Monoclinic LaAgSeTe from first principles

This crystal was modelled from LaAgSTe (P21/c; itself made from LaCuSTe by substitution) by replacing S by Se.

VASP relaxed the cell in PBE, with PBE PAW potentials (Se, Ag, Te, La), a 520 eV cutoff, Gaussian smearing of 0.02 eV, at least 30 steps in each loop of a response to a field. That geometry also served for the hybrid PBE0@PBE (GPAW). A copy was also relaxed with the machine-learned potential SevenNet-0+D3(BJ).

Computing times, on virtual CPUs of a shared server
Method | k-points | One run
PBE (VASP) | 4×3×3 | not given
PBE0@PBE (GPAW) | 2×2×2 | 4.9 min on 6 CPUs
SevenNet-0+D3(BJ) | n/a | under 1 s on 1 CPU
One run is the wall time to compute the 16-atom cell from scratch, at fixed geometry with those k-points, plus any analysis of its bands, orbitals and charges, which differs between methods.

Spin-orbit coupling is left out of the properties listed below, though the crystal holds Te.

data_LaAgSeTe
_symmetry_space_group_name_H-M 'P21/c'
_symmetry_Int_Tables_number 14
_cell_length_a 6.827
_cell_length_b 8.019
_cell_length_c 7.965
_cell_angle_alpha 90
_cell_angle_beta 94.93
_cell_angle_gamma 90
loop_
_atom_site_label
_atom_site_fract_x
_atom_site_fract_y
_atom_site_fract_z
Se1 0.4298 0.2288 0.4975
Ag1 0.0513 0.3243 0.0298
Te1 0.1359 0.5911 0.2858
La1 0.6601 0.4686 0.2815

La has 4 Se at 3.07 to 3.10 Å.

Property | Method and value
Band gap (eV) | PBE gives 0.66, PBE0@PBE gives 2.04
Formation energy (eV/atom) | PBE gives −1.222, SevenNet-0+D3(BJ) gives −1.268
Volume per atom (Å³) | PBE gives 27.15, SevenNet-0+D3(BJ) gives 25.51
Bulk modulus (GPa) | SevenNet-0+D3(BJ) gives 61
Harmonic-mean electron mass (m_e) | PBE gives 0.272
Harmonic-mean hole mass (m_e) | PBE gives 0.28

In PBE the gap is direct; the valence edge is mainly Te p and Se p.

At 0 K, PBE finds no imaginary vibration at the zone centre.